Relaxed structures: SbFeSe3

One point defect at a time was put into SbFeSe3: Fe vacancy; Sb interstitial; Cu interstitial. The perfect cell has 30 atoms. Its lattice was held, and the atoms relaxed.

SbFeSe3 (R3), spin-polarized, relaxed in PBEsol (GPAW):
{"group": "R3", "cell": {"a": 6.733, "c": 16.918}, "sites": [["Fe", "3a", 0, 0, 0.218], ["Fe", "3a", 0, 0, 0.7186], ["Sb", "3a", 0, 0, 0.0039], ["Sb", "3a", 0, 0, 0.504], ["Se", "9b", 0.0748, 0.3472, 0.2847], ["Se", "9b", 0.0757, 0.727, 0.7851]]}

A neutral Sb interstitial in SbFeSe3 (R3), 30-atom cell, spin-polarized, relaxed in PBEsol (GPAW):
31
Lattice="-6.7331 0 0 -3.3665 0 -5.831 0 -16.9179 0" pbc="T T T"
Se -8.005 -13.121 -5.368
Se -5.259 -5.107 -5.415
Se -8.793 -5.107 -4.4
Se -4.815 -13.121 -4.248
Se -2.745 -10.465 -4.017
Fe -6.733 -14.734 -3.887
Sb -6.733 -11.118 -3.887
Fe -6.733 -6.752 -3.887
Sb -6.733 -3.569 -3.887
Se -4.081 -2.013 -3.898
Sb -6.733 -0.462 -3.887
Se -2.256 -15.839 -3.513
Se -4.655 -7.801 -3.378
Se -1.481 -7.801 -2.342
Se -5.28 -15.839 -2.121
Se -7.379 -13.121 -2.046
Sb -3.367 -13.594 -1.944
Fe -3.367 -9.469 -1.944
Sb -3.367 -5.84 -1.944
Fe -3.367 -0.689 -1.944
Se -6.147 -5.107 -1.847
Se -1.317 -2.013 -1.585
Se -5.473 -10.465 -1.445
Se -1.881 -10.465 -0.369
Se -4.702 -2.013 -0.348
Se -2.563 -15.839 -0.198
Se -3.964 -7.801 -0.111
Fe 0 -12.087 0
Sb 0 -8.444 0
Fe 0 -3.587 0
Sb 0 -0.197 0

A neutral Cu interstitial in SbFeSe3 (R3), 30-atom cell, spin-polarized, relaxed in PBEsol (GPAW):
31
Lattice="-6.7331 0 0 -3.3665 0 -5.831 0 -16.9179 0" pbc="T T T"
Sb -3.399 -8.488 -5.796
Fe -3.438 -3.771 -5.693
Se -8.046 -13.276 -5.419
Se -5.507 -4.86 -5.277
Cu -7.295 -0.465 -4.896
Se -4.813 -13.213 -4.265
Se -8.666 -4.794 -4.128
Se -2.748 -10.466 -3.974
Fe -6.656 -14.987 -3.877
Sb -6.773 -11.287 -3.901
Se -3.964 -2.01 -3.935
Fe -6.773 -6.512 -3.814
Sb -6.707 -2.886 -3.73
Se -2.031 -16.137 -3.468
Se -4.67 -7.638 -3.385
Se -5.203 -16.051 -2.281
Se -1.468 -7.658 -2.265
Se -7.404 -13.261 -2.074
Sb -3.465 -13.945 -1.962
Fe -3.392 -9.346 -1.945
Sb -3.397 -5.726 -1.854
Se -6.114 -4.874 -1.912
Fe -3.292 -0.796 -1.925
Se -5.51 -10.422 -1.505
Se -1.343 -2.103 -1.419
Se -4.727 -2.167 -0.517
Se -1.969 -10.455 -0.365
Se -2.472 -15.925 -0.175
Fe -6.76 -12.118 -0.076
Sb -6.667 -0.208 -0.053
Se -4.052 -7.664 -0.004
